Relaxed structures: Hf3Zr2O10

Biaxial strain was applied to Hf3Zr2O10 in the (10-10) plane. Positive strain is tensile. Indices refer to the conventional cell of the ordered crystal (R-3m). On the cubic axes of the simpler crystal in which Zr and Hf aren't told apart, (10-10) is of the type {211}. The atoms and the rest of the lattice relaxed, so that the only stress is the imposed one.

Hf3Zr2O10 (R-3m), unstable to distortion according to a learned potential, relaxed in PBEsol (VASP):
{"group": "R-3m", "cell": {"a": 3.563, "c": 43.639}, "sites": [["Hf", "3a", 0, 0, 0], ["Hf", "6c", 0, 0, 0.1997], ["O", "6c", 0, 0, 0.0497], ["O", "6c", 0, 0, 0.1501], ["O", "6c", 0, 0, 0.2495], ["O", "6c", 0, 0, 0.3497], ["O", "6c", 0, 0, 0.4506], ["Zr", "6c", 0, 0, 0.4001]]}

Hf3Zr2O10 (R-3m), +1.5% biaxial strain in the (10-10) plane, relaxed in PBEsol (VASP):
{"group": "C2/m", "cell": {"a": 6.074, "b": 3.617, "c": 14.93, "beta": 98.56}, "sites": [["Hf", "2a", 0, 0, 0], ["Hf", "4i", 0.1998, 0, 0.599], ["O", "4i", 0.0473, 0, 0.1488], ["O", "4i", 0.0516, 0.5, 0.6486], ["O", "4i", 0.148, 0.5, 0.9503], ["O", "4i", 0.1525, 0, 0.4509], ["O", "4i", 0.247, 0, 0.748], ["Zr", "4i", 0.0998, 0.5, 0.7996]]}

Hf3Zr2O10 (R-3m), +3% biaxial strain in the (10-10) plane, relaxed in PBEsol (VASP):
{"group": "C2/m", "cell": {"a": 5.982, "b": 3.67, "c": 15.169, "beta": 99.08}, "sites": [["Hf", "2a", 0, 0, 0], ["Hf", "4i", 0.1998, 0, 0.5989], ["O", "4i", 0.0446, 0, 0.1483], ["O", "4i", 0.054, 0.5, 0.6489], ["O", "4i", 0.1456, 0.5, 0.9499], ["O", "4i", 0.1551, 0, 0.4514], ["O", "4i", 0.2444, 0, 0.7476], ["Zr", "4i", 0.0998, 0.5, 0.7996]]}

Hf3Zr2O10 (R-3m), +4.5% biaxial strain in the (10-10) plane, relaxed in PBEsol (VASP):
{"group": "C2/m", "cell": {"a": 5.897, "b": 3.723, "c": 15.407, "beta": 99.59}, "sites": [["Hf", "2a", 0, 0, 0], ["Hf", "4i", 0.1999, 0, 0.5987], ["O", "4i", 0.0419, 0, 0.1479], ["O", "4i", 0.0565, 0.5, 0.6492], ["O", "4i", 0.143, 0.5, 0.9495], ["O", "4i", 0.1577, 0, 0.452], ["O", "4i", 0.2417, 0, 0.7472], ["Zr", "4i", 0.0998, 0.5, 0.7996]]}

Hf3Zr2O10 (R-3m), +4.5% biaxial strain in the (10-10) plane, other dimensions held, relaxed in PBEsol (VASP):
{"group": "C2/m", "cell": {"a": 6.171, "b": 3.723, "c": 15.339, "beta": 97.71}, "sites": [["Hf", "2a", 0, 0, 0], ["Hf", "4i", 0.1997, 0, 0.5985], ["O", "4i", 0.0478, 0, 0.1488], ["O", "4i", 0.0503, 0.5, 0.6479], ["O", "4i", 0.1488, 0.5, 0.9505], ["O", "4i", 0.1523, 0, 0.4513], ["O", "4i", 0.2475, 0, 0.7481], ["Zr", "4i", 0.0996, 0.5, 0.7996]]}
